Relaxed structures: GaGeSbSe4

Hydrostatic pressure was applied to GaGeSbSe4. The atoms and the lattice relaxed at each pressure.

GaGeSbSe4 (I-4m2), at 1.5 GPa, relaxed in LDA (VASP):
{"group": "I-4m2", "cell": {"a": 5.449, "c": 10.508}, "sites": [["Ga", "2b", 0, 0, 0.5], ["Ge", "2a", 0, 0, 0], ["Sb", "2d", 0, 0.5, 0.75], ["Se", "4e", 0, 0, 0.257], ["Se", "4f", 0, 0.5, 0.0114]]}

GaGeSbSe4 (I-4m2), at 3 GPa, relaxed in LDA (VASP):
{"group": "I-4m2", "cell": {"a": 5.413, "c": 10.43}, "sites": [["Ga", "2b", 0, 0, 0.5], ["Ge", "2a", 0, 0, 0], ["Sb", "2d", 0, 0.5, 0.75], ["Se", "4e", 0, 0, 0.2566], ["Se", "4f", 0, 0.5, 0.013]]}

GaGeSbSe4 (I-4m2), at 6 GPa, relaxed in LDA (VASP):
{"group": "I-4m2", "cell": {"a": 5.351, "c": 10.295}, "sites": [["Ga", "2b", 0, 0, 0.5], ["Ge", "2a", 0, 0, 0], ["Sb", "2d", 0, 0.5, 0.75], ["Se", "4e", 0, 0, 0.2559], ["Se", "4f", 0, 0.5, 0.016]]}
